Relaxed structures: SnGe5Si8

One point defect at a time was put into SnGe5Si8: Sn-on-Ge antisite (site 1 of 5); Ge vacancy (site 3 of 5); H interstitial. The perfect cell has 42 atoms. Its lattice was held, and the atoms relaxed.

SnGe5Si8 (R3m), relaxed in r2SCAN:
{"group": "R3m", "cell": {"a": 3.953, "c": 68.084}, "sites": [["Ge", "3a", 0, 0, 0.2183], ["Ge", "3a", 0, 0, 0.392], ["Ge", "3a", 0, 0, 0.497], ["Ge", "3a", 0, 0, 0.8178], ["Ge", "3a", 0, 0, 0.9314], ["Si", "3a", 0, 0, 0.0703], ["Si", "3a", 0, 0, 0.1049], ["Si", "3a", 0, 0, 0.2532], ["Si", "3a", 0, 0, 0.3567], ["Si", "3a", 0, 0, 0.6444], ["Si", "3a", 0, 0, 0.6791], ["Si", "3a", 0, 0, 0.7825], ["Si", "3a", 0, 0, 0.9668], ["Sn", "3a", 0, 0, 0.5356]]}

SnGe5Si8 (R3m), relaxed in PBEsol:
{"group": "R3m", "cell": {"a": 3.944, "c": 67.998}, "sites": [["Ge", "3a", 0, 0, 0.2185], ["Ge", "3a", 0, 0, 0.392], ["Ge", "3a", 0, 0, 0.4968], ["Ge", "3a", 0, 0, 0.8176], ["Ge", "3a", 0, 0, 0.9317], ["Si", "3a", 0, 0, 0.0702], ["Si", "3a", 0, 0, 0.1048], ["Si", "3a", 0, 0, 0.2534], ["Si", "3a", 0, 0, 0.3566], ["Si", "3a", 0, 0, 0.6445], ["Si", "3a", 0, 0, 0.6792], ["Si", "3a", 0, 0, 0.7823], ["Si", "3a", 0, 0, 0.9671], ["Sn", "3a", 0, 0, 0.5354]]}

A neutral Sn-on-Ge antisite (site 1 of 5) in SnGe5Si8 (R3m), 42-atom cell, relaxed in r2SCAN:
42
Lattice="0 -6.8476 0 -5.9302 -3.4238 0 1.9767 -1.1413 -22.6948" pbc="T T T"
Si -3.964 -6.841 -21.814
Si 0.011 -6.841 -21.813
Si -1.977 -3.436 -21.813
Si -3.948 -9.126 -21.081
Si -1.977 -5.713 -21.081
Si -0.005 -2.279 -21.081
Ge -3.95 -9.128 -18.681
Ge -1.977 -5.71 -18.681
Ge -0.003 -2.281 -18.681
Si -1.976 -7.99 -17.893
Si -3.953 -4.564 -17.902
Si -0.001 -4.566 -17.902
Si -3.954 -4.563 -15.553
Si -0.002 -4.566 -15.553
Si -1.975 -7.99 -15.547
Si -3.954 -6.847 -14.826
Si 0.001 -6.847 -14.813
Si -1.977 -3.424 -14.813
Ge -3.954 -6.847 -12.433
Ge 0.001 -6.847 -12.413
Ge -1.976 -3.425 -12.413
Ge -3.953 -9.122 -11.58
Ge -1.984 -5.711 -11.58
Ge 0.007 -2.287 -11.58
Sn -3.954 -9.117 -8.959
Sn -1.988 -5.713 -8.959
Sn 0.01 -2.288 -8.959
Ge -1.959 -7.999 -7.876
Ge -0.018 -4.575 -7.877
Ge -3.954 -4.544 -7.877
Si -1.868 -8.052 -5.511
Si -0.108 -4.628 -5.511
Si -3.953 -4.44 -5.511
Sn -3.953 -6.848 -4.677
Ge 0 -6.848 -4.667
Ge -1.977 -3.424 -4.667
Si 0 -6.847 -2.246
Si -1.977 -3.424 -2.246
Si -3.953 -6.848 -2.122
Si -3.953 -9.144 -1.473
Si -1.965 -5.699 -1.473
Si -0.012 -2.276 -1.474

A neutral Sn-on-Ge antisite (site 1 of 5) in SnGe5Si8 (R3m), 42-atom cell, relaxed in PBEsol:
42
Lattice="0 -6.8315 0 -5.9162 -3.4157 0 1.9721 -1.1386 -22.6661" pbc="T T T"
Si -3.955 -6.825 -21.78
Si 0.011 -6.825 -21.779
Si -1.972 -3.429 -21.779
Si -3.938 -9.104 -21.058
Si -1.973 -5.701 -21.058
Si -0.006 -2.274 -21.058
Ge -3.94 -9.105 -18.661
Ge -1.973 -5.698 -18.661
Ge -0.003 -2.275 -18.661
Si -1.971 -7.971 -17.877
Si -3.944 -4.553 -17.887
Si -0.001 -4.555 -17.887
Si -1.97 -7.971 -15.535
Si -3.944 -4.552 -15.543
Si -0.002 -4.555 -15.543
Si -3.945 -6.831 -14.825
Si 0.001 -6.831 -14.809
Si -1.972 -3.417 -14.809
Ge -3.945 -6.831 -12.434
Ge 0.001 -6.831 -12.411
Ge -1.972 -3.417 -12.411
Ge -3.944 -9.099 -11.575
Ge -1.98 -5.698 -11.575
Ge 0.007 -2.281 -11.575
Sn -3.944 -9.094 -8.961
Sn -1.984 -5.7 -8.961
Sn 0.012 -2.284 -8.961
Ge -1.953 -7.981 -7.854
Ge -0.019 -4.565 -7.855
Ge -3.944 -4.533 -7.855
Si -1.863 -8.033 -5.49
Si -0.109 -4.617 -5.491
Si -3.944 -4.429 -5.491
Sn -3.944 -6.831 -4.654
Ge 0 -6.831 -4.641
Ge -1.972 -3.416 -4.641
Si 0 -6.831 -2.225
Si -1.972 -3.416 -2.225
Si -3.944 -6.832 -2.101
Si -3.944 -9.124 -1.463
Si -1.959 -5.686 -1.463
Si -0.013 -2.27 -1.463

A neutral H interstitial in SnGe5Si8 (R3m), 42-atom cell, relaxed in r2SCAN:
43
Lattice="0 -6.8476 0 -5.9302 -3.4238 0 1.9767 -1.1413 -22.6948" pbc="T T T"
Si -3.99 -6.866 -21.85
Si -0.036 -6.864 -21.85
Si -2.008 -3.444 -21.848
Si -3.989 -9.148 -21.118
Si -2.013 -5.725 -21.112
Si -0.035 -2.299 -21.112
Ge -3.996 -9.144 -18.721
Ge -2.019 -5.722 -18.714
Ge -0.041 -2.296 -18.714
Si -2.022 -8.005 -17.934
Si -3.995 -4.576 -17.934
Si -0.043 -4.579 -17.935
Si -2.027 -8.006 -15.588
Si -3.997 -4.57 -15.588
Si -0.049 -4.575 -15.589
Si -4.002 -6.852 -14.865
Si -0.054 -6.861 -14.865
Si -2.02 -3.438 -14.837
Ge -0.079 -6.854 -12.472
Ge -4.02 -6.834 -12.472
Ge -2.038 -3.427 -12.431
Ge -4.046 -9.115 -11.67
Ge -2.043 -5.725 -11.598
Ge -0.051 -2.273 -11.598
H -2.089 -3.398 -9.711
Sn -3.696 -9.317 -9.078
Sn -1.958 -5.626 -8.956
Sn -0.094 -2.396 -8.956
Ge -1.964 -7.926 -7.771
Ge -4.035 -4.665 -7.771
Ge 0.171 -4.702 -7.841
Si -0.012 -4.597 -5.465
Si -2.002 -7.999 -5.416
Si -3.991 -4.596 -5.416
Ge -1.996 -3.451 -4.672
Ge -3.987 -6.876 -4.631
Ge -0.025 -6.862 -4.631
Si -2.002 -3.448 -2.259
Si -3.984 -6.872 -2.235
Si -0.028 -6.867 -2.235
Si -3.977 -9.155 -1.506
Si -2.007 -5.725 -1.507
Si -0.032 -2.304 -1.507

A neutral H interstitial in SnGe5Si8 (R3m), 42-atom cell, relaxed in PBEsol:
43
Lattice="0 -6.8315 0 -5.9162 -3.4157 0 1.9721 -1.1386 -22.6661" pbc="T T T"
Si -3.981 -6.85 -21.819
Si -0.035 -6.848 -21.819
Si -2.003 -3.436 -21.817
Si -3.978 -9.127 -21.092
Si -2.008 -5.713 -21.088
Si -0.034 -2.294 -21.088
Ge -3.983 -9.125 -18.697
Ge -2.011 -5.711 -18.692
Ge -0.037 -2.292 -18.692
Si -2.012 -7.989 -17.912
Si -3.981 -4.567 -17.912
Si -0.04 -4.57 -17.914
Si -2.015 -7.993 -15.571
Si -3.979 -4.563 -15.571
Si -0.045 -4.567 -15.572
Si -3.986 -6.842 -14.858
Si -0.045 -6.848 -14.858
Si -2.009 -3.433 -14.818
Ge -3.999 -6.828 -12.468
Ge -0.064 -6.843 -12.468
Ge -2.022 -3.425 -12.412
Ge -4.025 -9.1 -11.644
Ge -2.027 -5.722 -11.593
Ge -0.036 -2.273 -11.593
H -2.036 -3.417 -9.712
Sn -3.719 -9.277 -9.047
Sn -1.967 -5.563 -8.966
Sn -0.143 -2.404 -8.966
Ge -1.975 -7.869 -7.765
Ge -4.066 -4.66 -7.765
Ge 0.168 -4.69 -7.807
Si -2.002 -7.978 -5.407
Si -3.986 -4.582 -5.407
Si -0.017 -4.583 -5.439
Ge -1.998 -3.439 -4.661
Ge -3.98 -6.856 -4.616
Ge -0.03 -6.846 -4.616
Si -3.976 -6.854 -2.222
Si -0.03 -6.85 -2.222
Si -2 -3.438 -2.249
Si -3.97 -9.132 -1.5
Si -2.004 -5.71 -1.502
Si -0.035 -2.299 -1.502
